Computed properties of RuAgCuTa (F-43m)

RuAgCuTa was derived from RuAgCuAl (F-43m; itself made from Cu3Al by substitution) by replacing Al by Ta.

The DFT code relaxed the cell in PBEsol, with the DFT code's soft PAW datasets, plane waves to 420 eV, Gaussian smearing of 0.1 eV. A copy was also relaxed with the machine-learned potential PET-OMAD-S.

Computing times, on virtual CPUs of a shared Intel Xeon (Granite Rapids) server
Method | k-points | One run
PBEsol | 10×10×10 | 30 s on 1 CPU
r2SCAN | 10×10×10 | 17 s on 1 CPU
PET-OMAD-S | n/a | under 1 s on 1 CPU
One run is the wall time to compute the 4-atom cell from scratch, at fixed geometry with those k-points, plus any analysis of its bands, orbitals and charges, which differs between methods.

A machine-learned potential finds that this structure, once disturbed, distorts and gains at least 112 meV per atom. The plasma energy is the unscreened one, from the bands' slopes on the Fermi surface, which was sampled on a fine grid of its own, and not on the k-mesh. It is not the plasmon's energy, which is shifted by transitions between bands. Among metals that have been measured, Drude fits to optical data mostly come within 10% of such values for simple and noble metals. They are up to about 40% lower for transition metals and their compounds, and lower still for strongly correlated ones. Spin-orbit coupling can matter with Ta: in tests on metals with 5d elements, it lowered the plasma energy by 5% typically and 17% at most. The product ρλ of resistivity and mean free path follows from the Fermi surface alone, which was sampled on a fine grid of its own, and not on the k-mesh. It assumes one mean free path λ for all electrons, and gives neither ρ nor λ by itself. The smaller it is, the less resistivity a thin film's or wire's surfaces add. As a guide to real films it is rough: among metals that have been measured, fits to resistivity against thickness match it for some, and are larger for most, at times tenfold. Spin-orbit coupling can matter with Ta: in tests on W and Pt, it raised ρλ by 10 to 25%.

The crystal is cubic (F-43m). Its primitive cell in JSON:
{"lattice_angstrom": [[0.0, 3.095, 3.095], [3.095, 0.0, 3.095], [3.095, 3.095, 0.0]], "species": ["Ta", "Cu", "Ru", "Ag"], "fractional": [[0.0, 0.0, 0.0], [0.5, 0.5, 0.5], [0.25, 0.25, 0.25], [0.75, 0.75, 0.75]]}

Property | PBEsol | PET-OMAD-S
Formation energy (eV/atom) | 0.225 | 0.202
Volume per atom (Å³) | 14.82 | 14.76
Drude plasma energy (mean over directions), in eV | 4.67 | n/a
Resistivity times mean free path, ρλ (mean over directions), in 10⁻¹⁶ Ω m² | 9.62 | n/a

It has no band gap in PBEsol, and the states at the Fermi level are mainly Ta d and Ru d.

At 0 K, PBEsol finds it unstable against strain. In PBEsol it is unstable against its elements.